HgZn3S2Se2 (Cmm2)

The starting structure is that of CdZn3Se4 (P-43m), with Cd replaced by Hg and half of the Se replaced by S in one ordered arrangement.

We optimised the atoms and lattice with plane-wave HSE06 in our DFT code, keeping the symmetry. We then ran G0W0@PBEsol (VASP) on the result. For comparison we relaxed it with r2SCAN (our DFT code).

Computing times, on virtual CPUs of a shared Intel Xeon server
Method | k-points | One run
HSE06 (our DFT code) | 5×5×5 | 88 s on 4 CPUs
r2SCAN (our DFT code) | 5×5×5 | 1.9 min on 1 CPU
r2SCAN+D3(BJ) (GPAW) | 5×5×5 | not given
r2SCAN-L (VASP) | 5×5×5 | not given
HISS (our DFT code) | 3×3×3 | 1.8 min on 1 CPU
G0W0@PBEsol (VASP) | 3×3×3 | not given
evGW@r2SCAN (VASP) | 2×2×2 | not given
One run is the wall time to compute the 8-atom cell from scratch, at fixed geometry with those k-points, plus any analysis of its bands, orbitals and charges, which differs between methods. Semilocal runs correct the energies, forces and stresses of HISS (our DFT code) for a coarse k-mesh, and a single run's time leaves them out.

The G0W0@PBEsol gap is rough, as its basis and k-mesh aren't fully converged. Spin-orbit coupling is left out of the properties listed below, though the crystal holds Hg. The formation energy's elemental references include the S8 molecule.

Band gap (eV): HSE06 gives 1.81, G0W0@PBEsol gives 1.60, r2SCAN gives 1.28
Formation energy (eV/atom): HSE06 gives −0.741, r2SCAN gives −0.728
Volume per atom (Å³): HSE06 gives 22.93, r2SCAN gives 22.62
Harmonic-mean electron mass (m_e): r2SCAN gives 0.122

In HSE06 the gap is direct. evGW@r2SCAN tends to overestimate gaps. The self-consistent evGW@r2SCAN in the program VASP gives a band gap of 2.02 eV. Local-orbital PBEsol+D3(BJ) in the program GPAW disagrees on the band gap, giving 0.71 eV. LDA in the program VASP disagrees on the band gap, giving 0.79 eV.

At 0 K, HSE06 finds no imaginary vibration at the zone centre.

data_HgZn3S2Se2
_symmetry_space_group_name_H-M 'Cmm2'
_symmetry_Int_Tables_number 35
_cell_length_a 8.02
_cell_length_b 8.052
_cell_length_c 5.682
_cell_angle_alpha 90
_cell_angle_beta 90
_cell_angle_gamma 90
loop_
_atom_site_label
_atom_site_fract_x
_atom_site_fract_y
_atom_site_fract_z
S1 0 0.2619 0.7377
Zn1 0.25 0.25 0.5122
Zn2 0 0.5 0.9829
Se1 0.2634 0 0.2626
Hg1 0 0 0.9923